Relaxed structures: MgCuZn2O4

Hydrostatic pressure was applied to MgCuZn2O4. The atoms and the lattice relaxed at each pressure.

MgCuZn2O4 (I-42m), spin-polarized, relaxed in r2SCAN (VASP):
{"group": "I-42m", "cell": {"a": 4.485, "c": 9.362}, "sites": [["Cu", "2b", 0, 0, 0.5], ["Mg", "2a", 0, 0, 0], ["O", "8i", 0.2486, 0.2486, 0.8745], ["Zn", "4d", 0, 0.5, 0.25]]}

MgCuZn2O4 (I-42m), spin-polarized, relaxed in BEEF-vdW (VASP):
{"group": "I-42m", "cell": {"a": 4.629, "c": 9.292}, "sites": [["Cu", "2b", 0, 0, 0.5], ["Mg", "2a", 0, 0, 0], ["O", "8i", 0.2461, 0.2461, 0.8754], ["Zn", "4d", 0, 0.5, 0.25]]}

MgCuZn2O4 (I-42m), at 2 GPa, spin-polarized, relaxed in r2SCAN (VASP):
{"group": "I-42m", "cell": {"a": 4.46, "c": 9.34}, "sites": [["Cu", "2b", 0, 0, 0.5], ["Mg", "2a", 0, 0, 0], ["O", "8i", 0.2486, 0.2486, 0.8746], ["Zn", "4d", 0, 0.5, 0.25]]}

MgCuZn2O4 (I-42m), at 2 GPa, spin-polarized, relaxed in PBEsol (GPAW):
{"group": "I-42m", "cell": {"a": 4.484, "c": 9.222}, "sites": [["Cu", "2b", 0, 0, 0.5], ["Mg", "2a", 0, 0, 0], ["O", "8i", 0.2488, 0.2488, 0.8738], ["Zn", "4d", 0, 0.5, 0.25]]}

MgCuZn2O4 (I-42m), at 2 GPa, spin-polarized, relaxed in BEEF-vdW (VASP):
{"group": "I-42m", "cell": {"a": 4.606, "c": 9.233}, "sites": [["Cu", "2b", 0, 0, 0.5], ["Mg", "2a", 0, 0, 0], ["O", "8i", 0.2461, 0.2461, 0.8755], ["Zn", "4d", 0, 0.5, 0.25]]}

MgCuZn2O4 (I-42m), at 4 GPa, spin-polarized, relaxed in r2SCAN (VASP):
{"group": "I-42m", "cell": {"a": 4.434, "c": 9.327}, "sites": [["Cu", "2b", 0, 0, 0.5], ["Mg", "2a", 0, 0, 0], ["O", "8i", 0.2486, 0.2486, 0.8747], ["Zn", "4d", 0, 0.5, 0.25]]}

MgCuZn2O4 (I-42m), at 4 GPa, spin-polarized, relaxed in PBEsol (GPAW):
{"group": "I-42m", "cell": {"a": 4.46, "c": 9.199}, "sites": [["Cu", "2b", 0, 0, 0.5], ["Mg", "2a", 0, 0, 0], ["O", "8i", 0.2488, 0.2488, 0.8739], ["Zn", "4d", 0, 0.5, 0.25]]}

MgCuZn2O4 (I-42m), at 4 GPa, spin-polarized, relaxed in BEEF-vdW (VASP):
{"group": "I-42m", "cell": {"a": 4.586, "c": 9.172}, "sites": [["Cu", "2b", 0, 0, 0.5], ["Mg", "2a", 0, 0, 0], ["O", "8i", 0.246, 0.246, 0.8756], ["Zn", "4d", 0, 0.5, 0.25]]}

MgCuZn2O4 (I-42m), at 6 GPa, spin-polarized, relaxed in r2SCAN (VASP):
{"group": "I-42m", "cell": {"a": 4.409, "c": 9.314}, "sites": [["Cu", "2b", 0, 0, 0.5], ["Mg", "2a", 0, 0, 0], ["O", "8i", 0.2485, 0.2485, 0.8747], ["Zn", "4d", 0, 0.5, 0.25]]}

MgCuZn2O4 (I-42m), at 6 GPa, spin-polarized, relaxed in PBEsol (GPAW):
{"group": "I-42m", "cell": {"a": 4.436, "c": 9.181}, "sites": [["Cu", "2b", 0, 0, 0.5], ["Mg", "2a", 0, 0, 0], ["O", "8i", 0.2487, 0.2487, 0.8739], ["Zn", "4d", 0, 0.5, 0.25]]}

MgCuZn2O4 (I-42m), at 6 GPa, spin-polarized, relaxed in BEEF-vdW (VASP):
{"group": "I-42m", "cell": {"a": 4.571, "c": 9.103}, "sites": [["Cu", "2b", 0, 0, 0.5], ["Mg", "2a", 0, 0, 0], ["O", "8i", 0.2459, 0.2459, 0.8758], ["Zn", "4d", 0, 0.5, 0.25]]}
